Relaxed structures: MnCr2Se4

One point defect at a time was put into MnCr2Se4: Cr-on-Mn antisite; Se vacancy; O interstitial. The perfect cell has 28 atoms. Its lattice was held, and the atoms relaxed.

MnCr2Se4 (Fd-3m), spin-polarized, relaxed in r2SCAN (VASP):
{"group": "Fd-3m", "origin": 2, "cell": {"a": 10.656}, "sites": [["Cr", "16c", 0, 0, 0], ["Mn", "8b", 0.125, 0.125, 0.625], ["Se", "32e", 0.0107, 0.0107, 0.2393]]}

MnCr2Se4 (Fd-3m), spin-polarized, relaxed in PBEsol (Quantum ESPRESSO):
{"group": "Fd-3m", "origin": 2, "cell": {"a": 10.497}, "sites": [["Cr", "16c", 0, 0, 0], ["Mn", "8b", 0.125, 0.125, 0.625], ["Se", "32e", 0.0104, 0.0104, 0.2396]]}

A neutral Cr-on-Mn antisite in MnCr2Se4 (Fd-3m), 28-atom cell, spin-polarized, relaxed in r2SCAN (VASP):
{"group": "P-4m2", "cell": {"a": 7.535, "c": 10.656}, "sites": [["Cr", "1d", 0, 0, 0.5], ["Cr", "4j", 0, 0.2499, 0.1257], ["Cr", "4k", 0.2488, 0.5, 0.3753], ["Mn", "1b", 0.5, 0.5, 0], ["Mn", "2g", 0, 0.5, 0.7492], ["Se", "4j", 0, 0.2289, 0.8853], ["Se", "4j", 0, 0.2694, 0.3651], ["Se", "4k", 0.2285, 0.5, 0.136], ["Se", "4k", 0.2711, 0.5, 0.6142]]}

A neutral Cr-on-Mn antisite in MnCr2Se4 (Fd-3m), 28-atom cell, spin-polarized, relaxed in PBEsol (Quantum ESPRESSO):
{"group": "P-4m2", "cell": {"a": 7.422, "c": 10.497}, "sites": [["Cr", "1d", 0, 0, 0.5], ["Cr", "4j", 0, 0.2499, 0.1259], ["Cr", "4k", 0.2485, 0.5, 0.3754], ["Mn", "1b", 0.5, 0.5, 0], ["Mn", "2g", 0, 0.5, 0.7494], ["Se", "4j", 0, 0.2298, 0.885], ["Se", "4j", 0, 0.2688, 0.3653], ["Se", "4k", 0.2295, 0.5, 0.1357], ["Se", "4k", 0.27, 0.5, 0.6147]]}

A neutral O interstitial in MnCr2Se4 (Fd-3m), 28-atom cell, spin-polarized, relaxed in r2SCAN (VASP):
29
Lattice="5.3282 0 5.3282 5.3282 0 -5.3282 0 10.6564 0" pbc="T T T"
Se 3.855 6.751 -3.808
Mn 2.688 2.56 -2.672
Mn 7.942 7.889 -2.625
Se 4.46 9.691 -1.676
Se 6.837 1.406 -1.502
Cr 6.654 3.94 -1.358
Se 1.277 1.045 -1.272
Cr 3.81 6.571 -1.253
Cr 1.363 9.059 -1.295
Se 4.103 4.033 -1.232
Se 6.436 6.493 -1.207
O 3.271 8.491 -1.025
Mn 10.533 5.208 0.102
Mn 5.626 0.108 0.222
Se 9.476 1.195 1.113
Se 6.554 4.01 1.194
Cr 9.409 9.304 1.228
Se 1.27 9.361 1.181
Cr 1.361 1.255 1.261
Cr 4.001 3.917 1.318
Se 4.07 6.437 1.264
Cr 6.631 6.557 1.324
Se 3.898 1.388 1.413
Se 1.451 3.801 1.424
Se 6.88 9.093 1.513
Cr 4.048 1.264 3.928
Se 3.874 3.808 3.861
Se 6.61 6.532 3.874
Se 4.142 9.357 4.029

A neutral O interstitial in MnCr2Se4 (Fd-3m), 28-atom cell, spin-polarized, relaxed in PBEsol (Quantum ESPRESSO):
29
Lattice="5.2484 0 5.2484 5.2484 0 -5.2484 0 10.4968 0" pbc="T T T"
Se 3.799 6.649 -3.752
Mn 7.827 7.766 -2.578
Se 4.415 9.586 -1.645
Se 6.731 1.385 -1.487
Se 1.263 1.019 -1.264
Cr 6.55 3.886 -1.345
Cr 1.347 8.917 -1.273
Se 4.032 3.973 -1.225
Se 6.333 6.403 -1.192
Cr 3.752 6.477 -1.234
O 3.228 8.368 -0.975
Mn 10.367 5.126 0.103
Mn 5.564 0.121 0.227
Se 9.326 1.184 1.097
Cr 1.337 1.233 1.237
Se 6.455 3.942 1.174
Se 1.258 9.217 1.179
Cr 9.269 9.163 1.215
Cr 3.937 3.855 1.292
Se 4.005 6.339 1.256
Cr 6.528 6.455 1.306
Se 3.838 1.36 1.378
Se 1.422 3.746 1.393
Se 6.778 8.954 1.488
Mn 7.888 2.52 2.608
Se 3.817 3.752 3.804
Se 6.501 6.42 3.819
Cr 3.99 1.241 3.86
Se 4.084 9.21 3.966
